Computed properties of PbGe9Si2 (P3m1)

PbGe9Si2 was derived from SnGe9Si2 (P3m1; itself made from Ge by substitution) by replacing Sn by Pb.

Method
Our DFT code relaxed the cell in r2SCAN, with our DFT code's soft PAW datasets, plane waves to 500 eV, Gaussian smearing of 0.1 eV. A copy was also relaxed with PBEsol (our DFT code) and the machine-learned potential PET-MAD-S 1.6.

Computing times, on virtual CPUs of a shared AMD EPYC server
Method | k-points | One run
r2SCAN (our DFT code) | 9×9×2 | 98 s on 1 CPU
r2SCAN (GPAW) | 9×9×2 | not given
PBEsol (our DFT code) | 9×9×2 | 56 s on 1 CPU
HLE17 (VASP) | 9×9×2 | not given
HSE03 (our DFT code) | 5×5×1 | 70 s on 2 CPUs
HSE06 (our DFT code) | 9×9×2 | 1.7 min on 8 CPUs
PET-MAD-S 1.6 | n/a | under 1 s on 1 CPU
One run is the wall time to compute the 12-atom cell from scratch, at fixed geometry with those k-points, plus any analysis of its bands, orbitals and charges, which differs between methods.

The density of states is a broadened average over interpolated bands, and can be 20% or more from the value at the Fermi level itself.

Structure
The crystal is trigonal (P3m1). Its primitive cell in POSCAR format:
PbGe9Si2
1.0
4.0256 0 0
-2.0128 3.4863 0
0 0 20.1783
Si Ge Pb
2 9 1
Direct
0.6667 0.3333 0.1359
0.3333 0.6667 0.5287
0.6667 0.3333 0.016
0.3333 0.6667 0.173
0.6667 0.3333 0.3692
0.6667 0.3333 0.4909
0.3333 0.6667 0.6485
0.6667 0.3333 0.6894
0.3333 0.6667 0.8526
0.6667 0.3333 0.8121
0.3333 0.6667 0.9752
0.3333 0.6667 0.3084

Properties
Property | r2SCAN | PBEsol | PET-MAD-S 1.6
Formation energy (eV/atom) | 0.107 | 0.107 | 0.102
Volume per atom (Å³) | 23.60 | 23.51 | 23.82
Bulk modulus (GPa) | n/a | 65 | 61
Density of states within 0.4 eV of E_F (states/eV per atom) | 0.12 | 0.15 | n/a
Shear modulus (GPa) | n/a | 36 | 35
Debye temperature from elasticity (K) | n/a | 300 | 294

It has no band gap in r2SCAN. It has none in HSE06 either.

Stability
At 0 K, r2SCAN finds a vibration that is very soft or unstable. In r2SCAN it is unstable against its elements.